Relaxed structures: NaY2AgSe4

In NaY2AgSe4, one Ag atom in 4 was replaced by Mg, Co or Cd. All runs used one cell of 32 atoms, in which the atoms and the lattice relaxed.

NaY2AgSe4 (P2/m), relaxed in PBEsol:
{"group": "P2/m", "cell": {"a": 7.026, "b": 4.091, "c": 7.065, "beta": 110.18}, "sites": [["Ag", "1f", 0, 0.5, 0.5], ["Na", "1a", 0, 0, 0], ["Se", "2m", 0.2556, 0, 0.7474], ["Se", "2n", 0.2616, 0.5, 0.2539], ["Y", "1e", 0.5, 0.5, 0], ["Y", "1g", 0.5, 0, 0.5]]}

Mg substituting for Ag in NaY2AgSe4 (P2/m), 1 in 4, relaxed in r2SCAN:
{"group": "C2/m", "cell": {"a": 16.386, "b": 8.221, "c": 11.614, "beta": 90.15}, "sites": [["Ag", "2b", 0, 0.5, 0], ["Ag", "4i", 0.2465, 0.5, 0.5059], ["Mg", "2a", 0, 0, 0], ["Na", "8j", 0.1248, 0.2505, 0.2515], ["Se", "4i", 0.0042, 0, 0.7541], ["Se", "4i", 0.005, 0.5, 0.748], ["Se", "4i", 0.2464, 0.5, 0.7573], ["Se", "4i", 0.2476, 0, 0.7517], ["Se", "8j", 0.1224, 0.248, 0.5033], ["Se", "8j", 0.1244, 0.2377, 0.9967], ["Y", "2c", 0, 0, 0.5], ["Y", "2d", 0, 0.5, 0.5], ["Y", "4i", 0.2438, 0.5, 0.0035], ["Y", "8j", 0.1265, 0.2504, 0.7482]]}

Mg substituting for Ag in NaY2AgSe4 (P2/m), 1 in 4, relaxed in PBEsol:
{"group": "C2/m", "cell": {"a": 16.147, "b": 8.13, "c": 11.501, "beta": 90.06}, "sites": [["Ag", "2c", 0, 0, 0.5], ["Ag", "4i", 0.2258, 0, 0.9679], ["Mg", "2d", 0, 0.5, 0.5], ["Na", "8j", 0.1217, 0.2484, 0.2512], ["Se", "4i", 0.0061, 0.5, 0.7465], ["Se", "4i", 0.0073, 0, 0.752], ["Se", "4i", 0.2493, 0.5, 0.262], ["Se", "4i", 0.2499, 0, 0.2482], ["Se", "8j", 0.1236, 0.2618, 0.5054], ["Se", "8j", 0.1243, 0.2573, 0.9998], ["Y", "2a", 0, 0, 0], ["Y", "2b", 0, 0.5, 0], ["Y", "4i", 0.2424, 0, 0.4926], ["Y", "8j", 0.1293, 0.2496, 0.7547]]}

Co substituting for Ag in NaY2AgSe4 (P2/m), 1 in 4, spin-polarized, relaxed in r2SCAN:
32
Lattice="0 -8.2418 0 4.7003 -4.1209 6.7837 -9.5521 0 6.7221" pbc="T T T"
Na -0.029 -8.225 0.064
Na -0.029 -4.128 0.064
Se -2.426 -8.243 1.797
Se 1.152 -6.176 1.85
Se -2.426 -4.11 1.797
Se 1.158 -2.056 1.838
Y -4.8 -8.236 3.389
Y 2.338 -8.23 3.43
Y -1.214 -6.176 3.39
Y -4.8 -4.117 3.389
Y 2.338 -4.123 3.43
Y -1.234 -2.056 3.431
Se -0.05 -8.227 5.044
Se -3.64 -6.176 5.028
Se -0.05 -4.126 5.044
Se -3.638 -2.056 5.003
Se -7.15 -8.247 5.05
Se -7.15 -4.105 5.05
Co -6.008 -6.176 5.555
Ag 1.115 -10.297 6.785
Na -2.448 -8.256 6.804
Ag 1.157 -6.176 6.777
Na -2.448 -4.097 6.804
Ag -5.91 -2.056 6.955
Se -1.259 -10.297 8.556
Se -4.829 -8.23 8.573
Se -1.263 -6.176 8.573
Se -4.829 -4.123 8.573
Y -3.664 -6.176 10.124
Y -3.655 -10.297 10.172
Se -6.051 -10.297 11.765
Se -6.018 -6.176 11.763

Co substituting for Ag in NaY2AgSe4 (P2/m), 1 in 4, spin-polarized, relaxed in PBEsol:
32
Lattice="0 -8.1454 0 4.6326 -4.0727 6.6933 -9.429 0 6.6425" pbc="T T T"
Na -0.029 -8.12 0.054
Na -0.029 -4.088 0.054
Se -2.396 -8.139 1.743
Se -2.396 -4.069 1.743
Se 1.159 -6.104 1.799
Se 1.106 -2.031 1.813
Y -1.2 -6.104 3.316
Y 2.313 -8.134 3.379
Y 2.313 -4.074 3.379
Y -1.246 -2.031 3.418
Se -3.628 -2.031 4.94
Se -7.024 -8.148 5.021
Se -0.042 -8.097 4.993
Se -3.598 -6.104 4.955
Se -7.024 -4.06 5.021
Se -0.042 -4.111 4.993
Co -5.919 -6.104 5.408
Ag 1.042 -10.177 6.489
Na -2.432 -8.159 6.697
Na -2.432 -4.05 6.697
Ag 1.133 -6.104 6.837
Ag -5.899 -2.031 7.21
Se -1.224 -10.177 8.384
Se -1.262 -6.104 8.438
Se -4.752 -8.096 8.459
Se -4.752 -4.113 8.459
Y -0.106 -12.204 10.014
Y -3.575 -10.177 10.024
Y -0.106 -8.149 10.014
Y -3.6 -6.104 10.05
Se -5.96 -10.177 11.61
Se -5.963 -6.104 11.638

Cd substituting for Ag in NaY2AgSe4 (P2/m), 1 in 4, relaxed in r2SCAN:
{"group": "C2/m", "cell": {"a": 16.608, "b": 8.24, "c": 11.658, "beta": 90.68}, "sites": [["Ag", "2b", 0, 0.5, 0], ["Ag", "4i", 0.2485, 0.5, 0.5016], ["Cd", "2a", 0, 0, 0], ["Na", "8j", 0.1213, 0.25, 0.2474], ["Se", "4i", 0.0088, 0.5, 0.7472], ["Se", "4i", 0.0095, 0, 0.7473], ["Se", "4i", 0.2488, 0.5, 0.7544], ["Se", "4i", 0.2493, 0, 0.7519], ["Se", "8j", 0.1213, 0.2498, 0.5011], ["Se", "8j", 0.1287, 0.2446, 0.9919], ["Y", "2c", 0, 0, 0.5], ["Y", "2d", 0, 0.5, 0.5], ["Y", "4i", 0.2467, 0.5, 0.0023], ["Y", "8j", 0.1298, 0.2507, 0.7451]]}

Cd substituting for Ag in NaY2AgSe4 (P2/m), 1 in 4, relaxed in PBEsol:
{"group": "C2/m", "cell": {"a": 16.34, "b": 8.157, "c": 11.516, "beta": 90.53}, "sites": [["Ag", "2b", 0, 0.5, 0], ["Ag", "4i", 0.2235, 0.5, 0.5287], ["Cd", "2a", 0, 0, 0], ["Na", "8j", 0.1177, 0.2512, 0.2441], ["Se", "4i", 0.0115, 0, 0.7485], ["Se", "4i", 0.0116, 0.5, 0.7479], ["Se", "4i", 0.2466, 0, 0.2415], ["Se", "4i", 0.2477, 0.5, 0.2522], ["Se", "8j", 0.1224, 0.2444, 0.4974], ["Se", "8j", 0.1272, 0.2431, 0.9896], ["Y", "2c", 0, 0, 0.5], ["Y", "2d", 0, 0.5, 0.5], ["Y", "4i", 0.2446, 0.5, 0.0066], ["Y", "8j", 0.133, 0.2505, 0.742]]}
